Computed properties of Cs4CrSiBr12 (R-3m)

This crystal was modelled from Cs4CrSiF12 (R-3m; itself made from Cs2CrF6 by substitution) by replacing F by Br.

How was it computed?
Structure relaxed by r2SCAN in our DFT code. Also run on that structure: LDA (VASP). Relaxed separately: PBEsol (our DFT code).

Computing times, on virtual CPUs of a shared Intel Xeon server
Method | k-points | One run
r2SCAN (our DFT code) | 5×5×5 | 83 s on 12 CPUs
r2SCAN (VASP) | 5×5×5 | not given
PBEsol (our DFT code) | 5×5×5 | 1.7 min on 4 CPUs
LDA (VASP) | 5×5×5 | not given
r2SCAN+rVV10 (our DFT code) | 5×5×5 | 5.1 min on 2 CPUs
HSE06 (VASP) | 3×3×3 | not given
PBEsol+DMFT (w2dynamics) | 6×6×6 | not given
One run is the wall time to compute the 18-atom cell from scratch, at fixed geometry with those k-points, plus any analysis of its bands, orbitals and charges, which differs between methods. DMFT's k-points and times are for primitive cells, which can have fewer atoms, and one run covers its bands and all the iterations of its loop.

r2SCAN tends to overstate a metal's moments. The formation energy's elemental references include the Br2 molecule. The density of states is a broadened average over interpolated bands, and can be 20% or more from the value at the Fermi level itself. The spins were started parallel, and another order may lie lower.

Where are the atoms?
The crystal is trigonal (R-3m). Its primitive cell in extended XYZ format, in Å:
18
Lattice="3.8025 6.5861 0 -3.8025 6.5861 0 0 -4.3907 12.4273" pbc="T T T"
Br -1.771 3.368 4.763
Br 0 11.196 1.398
Br 0 6.436 4.763
Br -2.091 7.574 1.398
Br 2.091 7.574 1.398
Br 1.771 3.368 4.763
Br 2.091 1.207 11.029
Br 0 2.345 7.665
Br 0 -2.415 11.029
Br 1.771 5.413 7.665
Br -1.771 5.413 7.665
Br -2.091 1.207 11.029
Si 0 0 0
Cr 0 4.391 6.214
Cs 0 0 4.707
Cs 0 4.391 1.6
Cs 0 4.391 10.828
Cs 0 8.781 7.721

What does the calculation predict?
Method | Formation energy (eV/atom) | Spin moment per atom (μB) | Volume per atom (Å³) | Density of states within 0.4 eV of E_F (states/eV per atom)
r2SCAN | −1.511 | 0.17 | 34.58 | 1.04
PBEsol | n/a | 0.12 | n/a | 0.79
LDA | n/a | 0.12 | n/a | 0.88

It has no band gap in r2SCAN, and the states at the Fermi level are mainly Br p. Dynamical mean-field theory (PBEsol+DMFT in w2dynamics; U = 5.7 eV and J = 0.7 eV on Cr d; a static U of 3 eV on Br p) describes the paramagnet at 600 K. Such results depend on U and J, and some true Mott insulators stay metals. The paramagnet is a metal whose quasiparticles are damped, so its mass enhancement is rough. It has a mass enhancement of 1.0 and unscreened d moments of up to 3.3 μB.